Relaxed structures: VTaC2

The outermost plane of V on both faces of a (11-20) film of VTaC2 was replaced by Mo, Hf or W. The film has 24 atoms in its cell. They relaxed, at the in-plane lattice that an earlier step gave it.

A (11-20) film of VTaC2, about 9 Å thick ({110} on the underlying cubic axes), relaxed in PBE:
24
Lattice="5.2667 0 0 -1.797 5.0162 0 0 0 20.691" pbc="T T F"
C 0.774 1.274 6.466
C 2.696 3.742 6.466
Ta 2.633 0 6.621
V -0.898 2.508 6.761
V 0 0 7.941
C 3.548 1.254 8.017
Ta 1.735 2.508 7.978
C -0.079 3.762 8.017
V -0.898 2.508 9.532
Ta 2.633 0 9.578
C 0.811 1.231 9.578
C 2.659 3.785 9.578
C 3.557 1.277 11.113
Ta 1.735 2.508 11.113
C -0.088 3.739 11.113
V 0 0 11.159
Ta 2.633 0 12.713
C 0.82 1.254 12.674
V -0.898 2.508 12.75
C 2.65 3.762 12.674
V 0 0 13.93
Ta 1.735 2.508 14.07
C 3.594 1.234 14.225
C -0.125 3.782 14.225

A (11-20) film of VTaC2, about 9 Å thick ({110} on the underlying cubic axes), with Mo for the outermost V, relaxed in PBE:
24
Lattice="5.2667 0 0 -1.797 5.0162 0 0 0 20.7583" pbc="T T F"
C 0.813 1.252 6.452
C 2.657 3.764 6.452
Ta 2.633 0 6.64
Mo -0.898 2.508 6.743
V 0 0 7.988
Ta 1.735 2.508 8.015
C 3.541 1.233 8.069
C -0.072 3.783 8.069
Ta 2.633 0 9.615
C 0.806 1.233 9.614
V -0.898 2.508 9.561
C 2.664 3.783 9.614
C 3.562 1.275 11.144
Ta 1.735 2.508 11.144
C -0.093 3.741 11.144
V 0 0 11.197
Ta 2.633 0 12.743
C 0.827 1.275 12.689
C 2.643 3.741 12.689
V -0.898 2.508 12.77
Mo 0 0 14.015
Ta 1.735 2.508 14.119
C 3.556 1.256 14.306
C -0.086 3.76 14.306

A (11-20) film of VTaC2, about 9 Å thick ({110} on the underlying cubic axes), with Hf for the outermost V, relaxed in PBE:
24
Lattice="5.2667 0 0 -1.797 5.0162 0 0 0 20.7583" pbc="T T F"
C 0.897 1.195 6.519
Hf -0.898 2.508 6.458
C 2.573 3.821 6.519
Ta 2.633 0 6.668
C 3.546 1.252 8.05
Ta 1.735 2.508 8.03
C -0.076 3.765 8.05
V 0 0 8.053
Ta 2.633 0 9.642
C 0.803 1.227 9.613
V -0.898 2.508 9.567
C 2.667 3.789 9.613
C 3.565 1.281 11.145
Ta 1.735 2.508 11.116
C -0.095 3.735 11.145
V 0 0 11.191
Ta 2.633 0 12.728
C 0.822 1.257 12.709
V -0.898 2.508 12.705
C 2.648 3.76 12.709
Ta 1.735 2.508 14.09
C 3.471 1.313 14.239
C -0.002 3.703 14.239
Hf 0 0 14.3

A (11-20) film of VTaC2, about 9 Å thick ({110} on the underlying cubic axes), with W for the outermost V, relaxed in PBE:
24
Lattice="5.2667 0 0 -1.797 5.0162 0 0 0 20.7583" pbc="T T F"
C 0.789 1.273 6.427
C 2.681 3.743 6.427
Ta 2.633 0 6.627
W -0.898 2.508 6.737
V 0 0 8.022
Ta 1.735 2.508 8.019
C 3.543 1.237 8.067
C -0.074 3.779 8.067
Ta 2.633 0 9.614
C 0.811 1.23 9.613
V -0.898 2.508 9.566
C 2.659 3.786 9.613
C 3.558 1.278 11.145
Ta 1.735 2.508 11.144
C -0.088 3.738 11.145
V 0 0 11.193
Ta 2.633 0 12.739
C 0.825 1.271 12.691
V -0.898 2.508 12.736
C 2.645 3.745 12.691
W 0 0 14.021
Ta 1.735 2.508 14.131
C 3.579 1.235 14.332
C -0.11 3.781 14.332
